Relaxed structures from a DFT study of Ge on Se's site in As2Se3 (P21/c)

They can include metastable forms and reference structures, such as a clean host or a free molecule. Learned potentials proposed many of the starting structures, and made any amorphous part.

A periodic cell (As24GeSe35, charge +1, net moment 1 μB), relaxed in HSE06:
60
Lattice="0 9.9959 0 0.1042 0 12.0943 12.9675 0 0.0064" pbc="T T T"
As 3.805 6.775 0.123
As 8.116 6.779 0.138
As 12.45 6.824 0.162
Se 4.454 8.812 1.169
Se 8.74 8.817 1.195
Se 0.148 8.853 1.208
Se 1.974 2.071 1.316
Se 6.197 2.135 1.463
Se 10.565 2.115 1.49
Se 2.287 5.948 1.821
Se 6.596 5.942 1.833
Se 10.909 5.98 1.841
As 0.446 3.091 2.837
As 1.706 8.032 2.849
As 6.012 8.034 2.837
As 10.301 8.057 2.859
As 4.851 3.085 3.224
As 9.186 3.073 3.232
Se 4.316 0.911 4.102
Se 8.63 0.962 4.208
Ge 0.226 1.304 4.52
Se 0.301 7.027 4.55
Se 4.633 7.023 4.561
Se 8.947 7.028 4.587
Se 10.858 3.806 4.832
Se 6.421 3.792 4.895
Se 1.661 3.394 4.979
As 7.085 1.737 5.91
As 2.929 1.48 5.952
As 11.233 1.84 6.095
As 1.7 8.177 6.168
As 6.023 8.204 6.175
As 10.34 8.21 6.199
Se 2.344 6.136 7.195
Se 6.673 6.176 7.232
Se 10.999 6.174 7.243
Se 4.189 2.889 7.466
Se 8.428 2.94 7.549
Se 12.656 2.944 7.664
Se 0.208 9.036 7.875
Se 4.484 9.026 7.863
Se 8.825 9.047 7.894
As 3.895 6.924 8.868
As 8.227 6.954 8.898
As 12.565 6.954 8.902
As 2.779 1.931 9.207
As 7.033 1.952 9.278
As 11.273 1.939 9.375
Se 2.206 4.076 10.094
Se 6.468 4.077 10.228
Se 10.719 4.074 10.299
Se 2.519 7.943 10.589
Se 6.836 7.958 10.611
Se 11.185 7.988 10.613
Se 4.312 1.214 10.912
Se 12.945 1.228 10.94
Se 8.567 1.217 10.987
As 0.703 3.306 11.822
As 4.916 3.296 11.914
As 9.208 3.283 11.996

A periodic cell (As24GeSe35), relaxed in HSE06:
60
Lattice="0 9.9959 0 0.1042 0 12.0943 12.9675 0 0.0064" pbc="T T T"
As 3.797 6.755 0.138
As 8.128 6.773 0.141
As 12.461 6.842 0.169
Se 4.46 8.803 1.158
Se 8.741 8.825 1.181
Se 0.174 8.881 1.191
Se 1.917 2.095 1.345
Se 6.18 2.125 1.469
Se 10.544 2.088 1.486
Se 6.608 5.946 1.841
Se 2.269 5.959 1.837
Se 10.938 6.015 1.864
As 6.019 8.044 2.832
As 1.718 8.068 2.852
As 10.306 8.098 2.857
As 0.352 2.958 2.96
As 4.819 3.063 3.23
As 9.162 3.081 3.233
Se 4.33 0.891 4.124
Se 8.553 0.961 4.174
Ge 0.386 1.082 4.551
Se 4.648 7.036 4.565
Se 0.311 7.062 4.553
Se 8.958 7.077 4.587
Se 6.395 3.799 4.886
Se 10.717 3.803 4.888
Se 1.704 3.381 4.963
As 11.353 1.741 5.944
As 7.067 1.754 5.912
As 2.92 1.463 5.97
As 1.713 8.208 6.171
As 6.041 8.21 6.186
As 10.355 8.247 6.208
Se 2.342 6.144 7.183
Se 6.715 6.174 7.219
Se 11.009 6.199 7.238
Se 4.175 2.936 7.482
Se 8.417 2.96 7.542
Se 12.688 2.873 7.592
Se 4.515 9.002 7.891
Se 0.215 9.053 7.883
Se 8.836 9.068 7.907
As 3.9 6.892 8.864
As 8.256 6.961 8.894
As 12.57 6.966 8.901
As 2.76 1.971 9.204
As 7.017 1.98 9.261
As 11.276 1.959 9.306
Se 2.19 4.097 10.13
Se 6.445 4.09 10.241
Se 10.715 4.08 10.274
Se 2.534 7.925 10.585
Se 6.847 7.944 10.608
Se 11.192 8.001 10.615
Se 4.284 1.224 10.912
Se 12.927 1.253 10.913
Se 8.545 1.232 10.972
As 0.665 3.316 11.847
As 4.897 3.288 11.926
As 9.223 3.278 11.988

A periodic cell (As24GeSe35, charge -1, net moment 1 μB), relaxed in HSE06:
60
Lattice="0 9.9959 0 0.1042 0 12.0943 12.9675 0 0.0064" pbc="T T T"
As 12.405 6.698 0.152
As 3.759 6.82 0.166
As 8.117 6.77 0.165
Se 0.041 8.776 1.156
Se 8.819 8.812 1.185
Se 4.439 8.865 1.187
Se 6.174 2.121 1.447
Se 1.858 2.146 1.469
Se 10.895 5.872 1.844
Se 6.562 5.978 1.848
Se 2.245 6.012 1.854
Se 11.062 1.305 2.276
As 6.002 8.086 2.844
As 10.351 7.994 2.852
As 1.596 8.124 2.862
As 4.827 3.096 3.201
As 0.512 3.166 3.226
As 9.34 2.656 3.259
Ge 12.813 0.897 4.022
Se 4.247 0.996 4.196
Se 8.435 0.756 4.441
Se 0.278 7.029 4.578
Se 8.931 7.02 4.573
Se 4.605 7.108 4.569
Se 6.461 3.802 4.819
Se 2.12 3.879 4.854
Se 10.511 3.722 5.01
As 2.723 1.829 5.883
As 11.367 1.691 5.959
As 6.916 1.778 5.99
As 10.31 8.238 6.174
As 1.625 8.268 6.18
As 6.001 8.252 6.205
Se 2.327 6.24 7.225
Se 6.634 6.202 7.238
Se 10.967 6.196 7.221
Se 12.818 2.883 7.491
Se 4.081 2.968 7.54
Se 8.325 2.976 7.584
Se 8.812 9.04 7.903
Se 0.104 9.058 7.889
Se 4.481 9.085 7.898
As 8.212 6.945 8.901
As 12.522 6.945 8.895
As 3.87 6.995 8.907
As 2.657 1.987 9.248
As 11.397 1.989 9.218
As 7.004 1.974 9.327
Se 10.794 4.133 10.134
Se 2.095 4.107 10.202
Se 6.349 4.082 10.247
Se 11.134 7.916 10.63
Se 2.475 7.986 10.624
Se 6.854 7.967 10.635
Se 4.202 1.23 10.933
Se 12.926 1.248 10.929
Se 8.655 1.333 10.986
As 9.329 3.408 11.871
As 0.599 3.291 11.954
As 4.842 3.278 11.958

A periodic cell (As24GeSe35, charge -2), relaxed in HSE06:
60
Lattice="0 9.9959 0 0.1042 0 12.0943 12.9675 0 0.0064" pbc="T T T"
As 3.603 6.728 0.207
As 8.091 6.739 0.176
As 12.539 6.798 0.271
Se 4.365 8.801 1.155
Se 8.764 8.777 1.208
Se 12.792 8.965 1.248
Se 2.083 2.118 1.345
Se 10.56 1.949 1.466
Se 6.215 2.086 1.502
Se 2.012 6.09 1.827
Se 10.973 5.929 1.928
Se 6.543 5.96 1.866
As 5.915 8.078 2.819
As 10.296 8.012 2.904
As 0.609 3.028 3.047
As 1.35 8.547 3.028
As 9.239 2.943 3.235
As 4.778 3.029 3.218
Se 4.242 0.865 4.093
Ge 0.51 0.838 4.211
Se 8.485 0.889 4.219
Se 8.914 6.966 4.612
Se 0.211 7.127 4.639
Se 4.551 7.1 4.572
Se 6.412 3.824 4.81
Se 10.894 3.521 4.862
Se 2.078 3.688 4.862
As 2.467 1.474 5.67
As 11.591 1.445 5.85
As 6.983 1.81 5.916
As 10.315 8.147 6.218
As 5.974 8.238 6.199
As 1.631 8.224 6.269
Se 2.394 6.162 7.2
Se 10.932 6.105 7.278
Se 6.602 6.193 7.251
Se 12.813 2.755 7.489
Se 8.443 2.949 7.497
Se 4.427 3.254 7.602
Se 8.801 9.028 7.899
Se 4.471 9.064 7.904
Se 0.116 8.982 7.983
As 8.197 6.939 8.902
As 3.895 6.95 8.917
As 12.48 6.873 8.965
As 2.994 2.142 9.059
As 6.952 2.11 9.22
As 11.438 1.894 9.281
Se 2.276 4.159 10.184
Se 10.807 4.003 10.251
Se 6.625 4.175 10.376
Se 6.83 7.936 10.645
Se 2.469 7.975 10.595
Se 11.121 7.885 10.667
Se 8.542 1.193 10.872
Se 0.115 1.277 10.903
Se 4.402 1.287 10.87
As 9.269 3.172 11.946
As 0.794 3.347 11.893
As 4.978 3.302 11.967

A periodic cell (As24GeSe35, charge -1, net moment 1 μB), relaxed in HSE06:
60
Lattice="0 9.9959 0 0.1042 0 12.0943 12.9675 0 0.0064" pbc="T T T"
As 8.093 6.742 0.176
As 3.696 6.784 0.186
As 12.44 6.816 0.205
Se 4.419 8.828 1.183
Se 8.742 8.784 1.213
Se 12.948 8.9 1.264
Se 2.01 2.123 1.381
Se 10.564 2.013 1.477
Se 6.228 2.086 1.461
Se 6.548 5.949 1.865
Se 10.922 5.946 1.887
Se 2.158 6.046 1.867
As 10.292 8.027 2.896
As 5.961 8.056 2.854
As 1.564 8.209 2.921
As 0.549 3.023 3.11
As 9.22 3.002 3.242
As 4.824 3.063 3.181
Se 4.238 0.93 4.104
Se 8.525 0.902 4.178
Ge 0.428 0.826 4.277
Se 0.264 7.041 4.604
Se 8.922 6.994 4.612
Se 4.574 7.062 4.581
Se 2.069 3.795 4.819
Se 10.811 3.637 4.896
Se 6.399 3.794 4.852
As 2.636 1.683 5.76
As 11.568 1.576 5.898
As 7.037 1.752 5.891
As 1.64 8.235 6.212
As 5.977 8.214 6.209
As 10.319 8.183 6.216
Se 2.327 6.185 7.226
Se 10.968 6.14 7.264
Se 6.611 6.168 7.252
Se 8.45 2.916 7.497
Se 12.827 2.855 7.529
Se 4.157 2.976 7.5
Se 0.125 9.028 7.925
Se 8.801 9.018 7.911
Se 4.469 9.056 7.906
As 8.196 6.922 8.903
As 12.512 6.927 8.936
As 3.862 6.96 8.913
As 2.8 1.988 9.185
As 7.055 1.976 9.237
As 11.412 1.955 9.263
Se 2.208 4.095 10.168
Se 6.538 4.082 10.252
Se 10.789 4.059 10.253
Se 6.83 7.926 10.639
Se 11.129 7.945 10.647
Se 2.474 7.985 10.619
Se 4.349 1.22 10.882
Se 8.62 1.18 10.906
Se 12.981 1.245 10.939
As 0.719 3.306 11.907
As 4.962 3.263 11.917
As 9.282 3.211 11.952

A periodic cell (As24GeSe35, charge +2), relaxed in DD-RSH-CAM:
60
Lattice="0 9.9959 0 0.1042 0 12.0943 12.9675 0 0.0064" pbc="T T T"
As 3.81 6.704 0.098
As 8.047 6.727 0.116
As 12.44 6.765 0.149
Se 4.353 8.79 1.149
Se 8.771 8.787 1.14
Se 0.218 8.852 1.228
Se 6.299 1.934 1.494
Se 10.621 2.004 1.531
Se 1.61 1.972 1.748
Se 11.006 5.844 1.839
Se 2.302 5.906 1.846
Se 6.533 5.975 1.849
As 10.119 7.808 2.816
As 2.041 8.069 2.774
As 5.939 8.078 2.842
As 4.915 2.973 3.191
As 9.117 2.969 3.192
As 0.435 3.28 3.474
Ge 12.047 9.406 3.469
Se 8.582 0.878 4.226
Se 4.266 0.946 4.304
Se 0.319 7.347 4.497
Se 4.56 7.079 4.57
Se 8.837 7.023 4.662
Se 2.263 3.947 4.835
Se 6.451 3.778 4.863
Se 10.544 3.878 4.9
As 12.045 2.096 5.388
As 7.091 1.75 5.936
As 2.784 1.927 5.972
As 10.3 8.247 6.229
As 5.94 8.3 6.197
As 1.712 8.415 6.315
Se 6.669 6.238 7.165
Se 10.98 6.204 7.241
Se 2.246 6.266 7.179
Se 12.943 3.129 7.432
Se 8.5 2.918 7.541
Se 4.157 3.03 7.623
Se 4.439 9.049 7.933
Se 0.091 9.105 7.943
Se 8.813 9.082 7.911
As 3.835 6.918 8.861
As 8.21 6.952 8.868
As 12.546 6.958 8.908
As 11.5 2.005 9.091
As 7.13 1.931 9.27
As 2.739 2.021 9.331
Se 10.884 4.046 10.206
Se 6.558 4.011 10.316
Se 2.149 4.059 10.46
Se 2.499 7.914 10.62
Se 6.816 7.945 10.595
Se 11.146 7.93 10.659
Se 8.771 1.136 10.859
Se 4.32 1.183 10.933
Se 12.961 1.185 10.851
As 9.386 3.164 11.907
As 5.031 3.174 12.006
As 0.514 3.171 12.054

A periodic cell (As24GeSe35, charge +1, net moment 1 μB), relaxed in DD-RSH-CAM:
60
Lattice="0 9.9959 0 0.1042 0 12.0943 12.9675 0 0.0064" pbc="T T T"
As 3.805 6.777 0.124
As 8.117 6.782 0.139
As 12.45 6.827 0.162
Se 4.454 8.814 1.171
Se 8.74 8.818 1.197
Se 0.148 8.855 1.209
Se 1.974 2.071 1.314
Se 6.196 2.134 1.462
Se 10.564 2.115 1.49
Se 6.596 5.944 1.834
Se 2.287 5.95 1.821
Se 10.909 5.982 1.841
As 0.448 3.092 2.835
As 1.704 8.033 2.85
As 6.011 8.034 2.838
As 10.299 8.057 2.86
As 4.853 3.086 3.222
As 9.187 3.074 3.232
Se 4.316 0.913 4.101
Se 8.63 0.965 4.209
Ge 0.228 1.298 4.522
Se 0.303 7.025 4.551
Se 4.634 7.021 4.561
Se 8.949 7.027 4.587
Se 10.857 3.807 4.831
Se 6.421 3.793 4.894
Se 1.661 3.395 4.978
As 2.928 1.48 5.95
As 7.084 1.739 5.91
As 11.231 1.841 6.096
As 1.7 8.175 6.169
As 6.023 8.202 6.176
As 10.34 8.208 6.2
Se 2.344 6.134 7.197
Se 6.672 6.174 7.233
Se 10.999 6.173 7.244
Se 4.188 2.89 7.465
Se 8.425 2.941 7.549
Se 12.654 2.945 7.663
Se 0.208 9.035 7.875
Se 4.484 9.024 7.863
Se 8.825 9.046 7.894
As 3.894 6.924 8.869
As 8.226 6.954 8.899
As 12.564 6.954 8.903
As 2.78 1.93 9.206
As 7.033 1.951 9.278
As 11.274 1.94 9.374
Se 2.205 4.074 10.092
Se 6.467 4.075 10.228
Se 10.718 4.072 10.299
Se 2.52 7.944 10.589
Se 6.837 7.959 10.611
Se 11.186 7.99 10.613
Se 4.312 1.214 10.91
Se 12.945 1.227 10.938
Se 8.568 1.216 10.986
As 0.703 3.304 11.82
As 4.915 3.294 11.913
As 9.208 3.281 11.996

A periodic cell (As24GeSe35), relaxed in DD-RSH-CAM:
60
Lattice="0 9.9959 0 0.1042 0 12.0943 12.9675 0 0.0064" pbc="T T T"
As 3.797 6.757 0.139
As 8.128 6.776 0.142
As 12.462 6.844 0.17
Se 4.46 8.804 1.159
Se 8.741 8.826 1.182
Se 0.174 8.882 1.192
Se 1.917 2.095 1.343
Se 6.178 2.124 1.468
Se 10.543 2.087 1.486
Se 6.609 5.948 1.841
Se 2.269 5.96 1.836
Se 10.939 6.017 1.864
As 6.018 8.044 2.833
As 1.717 8.069 2.853
As 10.305 8.098 2.857
As 0.356 2.962 2.956
As 4.821 3.064 3.229
As 9.163 3.081 3.232
Se 4.33 0.892 4.123
Se 8.552 0.963 4.174
Ge 0.387 1.077 4.552
Se 4.649 7.034 4.566
Se 0.312 7.061 4.553
Se 8.96 7.075 4.588
Se 6.396 3.8 4.885
Se 10.717 3.804 4.887
Se 1.704 3.382 4.962
As 11.347 1.744 5.947
As 7.067 1.757 5.911
As 2.919 1.462 5.969
As 1.713 8.205 6.172
As 6.041 8.208 6.188
As 10.355 8.244 6.209
Se 2.342 6.143 7.185
Se 6.716 6.173 7.221
Se 11.009 6.198 7.24
Se 4.173 2.938 7.481
Se 8.415 2.962 7.543
Se 12.687 2.874 7.592
Se 4.516 9 7.891
Se 0.216 9.051 7.882
Se 8.837 9.067 7.908
As 3.899 6.891 8.864
As 8.255 6.961 8.895
As 12.569 6.966 8.902
As 2.762 1.971 9.203
As 7.018 1.98 9.26
As 11.277 1.958 9.306
Se 2.189 4.096 10.129
Se 6.444 4.088 10.241
Se 10.714 4.078 10.274
Se 2.535 7.926 10.585
Se 6.848 7.945 10.608
Se 11.194 8.002 10.615
Se 4.284 1.223 10.911
Se 12.928 1.252 10.911
Se 8.546 1.23 10.971
As 0.665 3.314 11.844
As 4.896 3.287 11.925
As 9.223 3.276 11.988

A periodic cell (As24GeSe35, charge -1, net moment 1 μB), relaxed in DD-RSH-CAM:
60
Lattice="0 9.9959 0 0.1042 0 12.0943 12.9675 0 0.0064" pbc="T T T"
As 12.407 6.699 0.152
As 3.759 6.822 0.167
As 8.117 6.771 0.166
Se 0.039 8.777 1.157
Se 8.819 8.812 1.187
Se 4.438 8.866 1.188
Se 6.173 2.12 1.446
Se 1.858 2.147 1.467
Se 10.895 5.872 1.842
Se 6.562 5.98 1.848
Se 2.245 6.015 1.853
Se 11.061 1.306 2.272
As 6 8.087 2.844
As 10.351 7.993 2.852
As 1.593 8.127 2.863
As 4.829 3.097 3.2
As 0.517 3.169 3.224
As 9.34 2.655 3.259
Ge 12.813 0.894 4.021
Se 4.247 0.998 4.195
Se 8.434 0.757 4.441
Se 0.28 7.026 4.579
Se 8.932 7.018 4.573
Se 4.606 7.107 4.57
Se 6.462 3.803 4.817
Se 2.121 3.882 4.854
Se 10.51 3.724 5.009
As 2.723 1.831 5.881
As 11.363 1.694 5.963
As 6.915 1.78 5.988
As 6 8.25 6.207
As 10.31 8.235 6.175
As 1.625 8.266 6.181
Se 2.327 6.239 7.227
Se 6.634 6.201 7.239
Se 10.967 6.194 7.223
Se 12.815 2.884 7.493
Se 4.081 2.968 7.539
Se 8.322 2.977 7.583
Se 8.812 9.038 7.903
Se 0.103 9.057 7.889
Se 4.481 9.083 7.899
As 8.211 6.945 8.901
As 12.521 6.945 8.896
As 3.869 6.995 8.908
As 2.659 1.987 9.247
As 11.396 1.988 9.22
As 7.005 1.973 9.326
Se 10.794 4.132 10.137
Se 2.095 4.105 10.2
Se 6.348 4.081 10.246
Se 11.135 7.918 10.63
Se 2.476 7.987 10.625
Se 6.856 7.967 10.636
Se 4.202 1.23 10.931
Se 12.928 1.247 10.927
Se 8.654 1.334 10.987
As 9.329 3.407 11.874
As 0.599 3.29 11.951
As 4.842 3.276 11.956

A periodic cell (As24GeSe35, charge -2), relaxed in DD-RSH-CAM:
60
Lattice="0 9.9959 0 0.1042 0 12.0943 12.9675 0 0.0064" pbc="T T T"
As 3.603 6.731 0.206
As 8.09 6.741 0.177
As 12.54 6.797 0.271
Se 4.365 8.802 1.155
Se 8.764 8.778 1.209
Se 12.791 8.963 1.249
Se 2.082 2.119 1.344
Se 10.56 1.947 1.466
Se 6.213 2.084 1.502
Se 2.01 6.089 1.823
Se 10.974 5.93 1.928
Se 6.543 5.962 1.866
As 5.914 8.079 2.819
As 10.296 8.012 2.904
As 0.61 3.034 3.045
As 1.349 8.545 3.027
As 9.24 2.944 3.234
As 4.78 3.029 3.218
Se 4.244 0.867 4.095
Ge 0.507 0.837 4.212
Se 8.484 0.891 4.218
Se 8.916 6.965 4.612
Se 0.213 7.124 4.638
Se 4.553 7.099 4.573
Se 6.412 3.826 4.81
Se 10.892 3.524 4.861
Se 2.079 3.689 4.861
As 2.473 1.477 5.673
As 11.583 1.449 5.854
As 6.984 1.812 5.915
As 10.315 8.145 6.218
As 5.974 8.236 6.2
As 1.63 8.222 6.269
Se 2.395 6.162 7.2
Se 10.932 6.103 7.28
Se 6.601 6.192 7.253
Se 12.811 2.757 7.49
Se 8.442 2.951 7.497
Se 4.426 3.256 7.601
Se 8.802 9.026 7.899
Se 4.472 9.063 7.904
Se 0.116 8.98 7.983
As 8.196 6.939 8.903
As 3.894 6.951 8.917
As 12.477 6.873 8.967
As 2.994 2.142 9.058
As 6.955 2.107 9.22
As 11.439 1.893 9.281
Se 2.276 4.158 10.182
Se 10.806 4.001 10.251
Se 6.625 4.171 10.375
Se 6.831 7.937 10.645
Se 2.471 7.976 10.595
Se 11.121 7.887 10.668
Se 8.543 1.192 10.871
Se 0.116 1.276 10.903
Se 4.402 1.288 10.868
As 9.268 3.17 11.945
As 0.794 3.346 11.891
As 4.978 3.3 11.967

A periodic cell (As24GeSe35, charge -1, net moment 1 μB), relaxed in DD-RSH-CAM:
60
Lattice="0 9.9959 0 0.1042 0 12.0943 12.9675 0 0.0064" pbc="T T T"
As 8.093 6.744 0.177
As 3.695 6.786 0.189
As 12.441 6.818 0.205
Se 4.42 8.83 1.183
Se 8.742 8.785 1.214
Se 12.946 8.901 1.267
Se 2.009 2.123 1.379
Se 10.562 2.012 1.476
Se 6.226 2.084 1.46
Se 10.923 5.948 1.887
Se 2.155 6.045 1.865
Se 6.548 5.95 1.866
As 10.292 8.027 2.897
As 5.96 8.056 2.854
As 1.563 8.21 2.922
As 0.552 3.028 3.107
As 9.221 3.002 3.241
As 4.825 3.064 3.18
Se 4.24 0.931 4.104
Se 8.524 0.904 4.177
Ge 0.428 0.824 4.277
Se 0.266 7.039 4.603
Se 8.924 6.993 4.612
Se 4.576 7.061 4.581
Se 2.069 3.797 4.818
Se 10.81 3.638 4.895
Se 6.399 3.795 4.851
As 2.639 1.686 5.758
As 11.564 1.578 5.901
As 7.037 1.755 5.89
As 1.639 8.232 6.212
As 5.978 8.212 6.21
As 10.32 8.181 6.217
Se 2.327 6.184 7.227
Se 10.968 6.139 7.266
Se 6.611 6.167 7.253
Se 8.449 2.917 7.496
Se 12.825 2.856 7.531
Se 4.156 2.978 7.499
Se 0.125 9.026 7.924
Se 8.802 9.016 7.911
Se 4.47 9.053 7.906
As 8.195 6.921 8.904
As 12.51 6.927 8.937
As 3.861 6.959 8.914
As 2.801 1.988 9.185
As 7.057 1.975 9.237
As 11.413 1.955 9.265
Se 2.208 4.094 10.167
Se 6.537 4.08 10.252
Se 10.788 4.058 10.254
Se 6.831 7.927 10.639
Se 11.13 7.946 10.648
Se 2.476 7.987 10.619
Se 4.349 1.219 10.88
Se 8.62 1.178 10.906
Se 12.982 1.242 10.939
As 0.719 3.305 11.904
As 4.962 3.261 11.917
As 9.282 3.209 11.951
